Computed properties of BaSrCaMgSi2Se8 (P3m1)

BaSrCaMgSi2Se8 was modelled from BaSrCaMgSi2O8 (P3m1) by replacing O by Se.

GPAW relaxed the cell in PBE, with GPAW's PBE PAW data sets, plane waves to 800 eV, Gaussian smearing of 0.02 eV. That geometry also served for the hybrid HSE06@PBE (GPAW) and LAK (VASP). A copy was also relaxed with the machine-learned potential MACE-MPA-0.

Computing times, on virtual CPUs of a shared server
Method | k-points | One run
PBE (GPAW) | 5×5×3 | 5.3 min on 4 CPUs
LAK (VASP) | 5×5×3 | not given
HSE06@PBE (GPAW) | 3×3×2 | 3.6 min on 6 CPUs
MACE-MPA-0 | n/a | under 1 s on 1 CPU
One run is the wall time to compute the 14-atom cell from scratch, at fixed geometry with those k-points, plus any analysis of its bands, orbitals and charges, which differs between methods.

A machine-learned potential finds that this structure, once disturbed, distorts and gains at least 138 meV per atom.

Trigonal, P3m1 (No. 156), with a = 7.182 Å, c = 8.739 Å
Se 1c (2/3, 1/3, 0.546), 1a (0, 0, 0.447), 3d (0.0032, 0.5016, 0.191), 3d (0.1647, 0.3294, 0.814)
Mg 1b (1/3, 2/3, 0.000)
Si 1c (2/3, 1/3, 0.295), 1a (0, 0, 0.698)
Ca 1a (0, 0, 0.105)
Sr 1c (2/3, 1/3, 0.889)
Ba 1b (1/3, 2/3, 0.503)

Ba has 6 Se at 3.41 to 3.44 Å; Mg has 6 Se at 2.65 Å; Si has 4 Se at 2.20 to 2.29 Å.

Band gap (eV): PBE gives 0.17, HSE06@PBE gives 0.96, LAK gives 0.76
Formation energy (eV/atom): PBE gives −1.065, MACE-MPA-0 gives −1.092
Volume per atom (Å³): PBE gives 27.88, MACE-MPA-0 gives 27.91

The PBE gap is so narrow that the bands may be crossed or inverted.

At 0 K, MACE-MPA-0 finds it unstable, with imaginary vibration at the zone centre (down to 78i cm⁻¹).